Tetragonal ScMnRuGe2 from first principles

This crystal was built from YMnRuGe2 (I-4m2) by replacing Y by Sc.

Structure relaxed by PBEsol in the program VASP. Relaxed separately: the machine-learned potential MACE-MPA-0.

Computing times, on virtual CPUs of a shared Intel Xeon server
Method | k-points | One run
PBEsol (VASP) | 10×10×10 | not given
r2SCAN+SOC (VASP) | 10×10×10 | not given
OFR2 (VASP) | 10×10×10 | not given
MACE-MPA-0 | n/a | under 1 s on 1 CPU
PBEsol+DMFT (w2dynamics) | 12×12×12 | 8.5 min on 8 CPUs
One run is the wall time to compute the 5-atom cell from scratch, at fixed geometry with those k-points, plus any analysis of its bands, orbitals and charges, which differs between methods. DMFT's k-points and times are for primitive cells, which can have fewer atoms, and one run covers its bands and all the iterations of its loop.

The formation energy's elemental references include antiferromagnetic fcc Mn. The density of states is a broadened average over interpolated bands, and can be 20% or more from the value at the Fermi level itself. Bulk ScMnRuGe2 was computed with parallel spins. At its relaxed geometry under PBEsol, one antiparallel start ends about 110 meV per magnetic atom higher, and no other order was tried.

The crystal is tetragonal, I-4m2 (No. 119), with a = 3.900 Å, c = 10.500 Å. Its sites are Mn 2c (0, 1/2, 1/4); Ge 4e (0, 0, 0.3849); Sc 2a (0, 0, 0); Ru 2d (1/2, 0, 1/4).

Formation energy (eV/atom): PBEsol gives −0.485, MACE-MPA-0 gives −0.499
Spin moment per atom (μB): PBEsol gives 0.56
Volume per atom (Å³): PBEsol gives 15.97, MACE-MPA-0 gives 16.62
Bulk modulus (GPa): MACE-MPA-0 gives 124
Density of states at E_F (states/eV per atom): PBEsol gives 0.38

It has no band gap in PBEsol, and the states at the Fermi level are mainly Ru d, Mn d and Sc d. Dynamical mean-field theory (PBEsol+DMFT in w2dynamics; U = 6 eV and J = 0.76 eV on Mn d; U = 4.7 eV and J = 0.62 eV on Ru d) describes the paramagnet at 600 K. Such results depend on U and J. The paramagnet is a bad metal, in which d electrons of Mn scatter too strongly to form quasiparticles, so it has no mass enhancement. It has unscreened d moments of up to 2.8 μB.

At 0 K, MACE-MPA-0 finds no imaginary vibration in a supercell of 40 atoms.